In3AlNSb3 (Cm)

This crystal was built from In3AlNP3 (Cm; itself made from InP by substitution) by replacing P by Sb.

The geometry is from PBEsol (our DFT code, 420 eV cutoff) under symmetry constraints. Values from the hybrid HSE06 (our DFT code) and the machine-learned potential PET-OMat-S follow a separate relaxation.

Computing times, on virtual CPUs of a shared AMD EPYC server
Method | k-points | One run
PBEsol (our DFT code) | 11×11×6 | 2.9 min on 2 CPUs
r2SCAN (our DFT code) | 11×11×6 | 3.8 min on 2 CPUs
TASK (VASP) | 11×11×6 | not given
HSE06 (our DFT code) | 10×10×6 | 4.6 min on 16 CPUs
PET-OMat-S | n/a | under 1 s on 1 CPU
One run is the wall time to compute the 8-atom cell from scratch, at fixed geometry with those k-points, plus any analysis of its bands, orbitals and charges, which differs between methods.

An atom moved by 1.0 Å as the cell relaxed, so its bonds may not be those that it was built with. The cell's proportions changed by 66% as it relaxed. A machine-learned potential finds that this structure, once disturbed, distorts and gains at least 13 meV per atom. HSE06 tends to make a metal's bands too wide and its moments too large, so a GGA is often nearer to measurement. The density of states is a broadened average over interpolated bands, and can be 20% or more from the value at the Fermi level itself.

Property | PBEsol | HSE06 | PET-OMat-S
Formation energy (eV/atom) | −0.058 | −0.052 | −0.060
Volume per atom (Å³) | 24.62 | 25.12 | 25.88
Density of states at E_F (states/eV per atom) | 0.33 | 0.27 | n/a
Highest phonon at Γ (cm⁻¹) | 755 | n/a | 731

It has no band gap in PBEsol. It has none in HSE06 either.

At 0 K, PBEsol finds no imaginary vibration at the zone centre, though r2SCAN in our DFT code finds a vibration that is very soft or unstable.

The crystal is monoclinic (Cm). Its primitive cell in JSON:
{"lattice_angstrom": [[-1.6247, -1.5599, -6.8875], [-1.6247, 1.5599, -6.8875], [9.1466, 0.0, -0.0782]], "species": ["N", "Al", "Sb", "Sb", "Sb", "In", "In", "In"], "fractional": [[0.178, 0.178, 0.0776], [0.7247, 0.7247, 0.1758], [0.7349, 0.7349, 0.4754], [0.9226, 0.9226, 0.2851], [0.4097, 0.4097, 0.7727], [0.0192, 0.0192, 0.0427], [0.5549, 0.5549, 0.5781], [0.2059, 0.2059, 0.8425]]}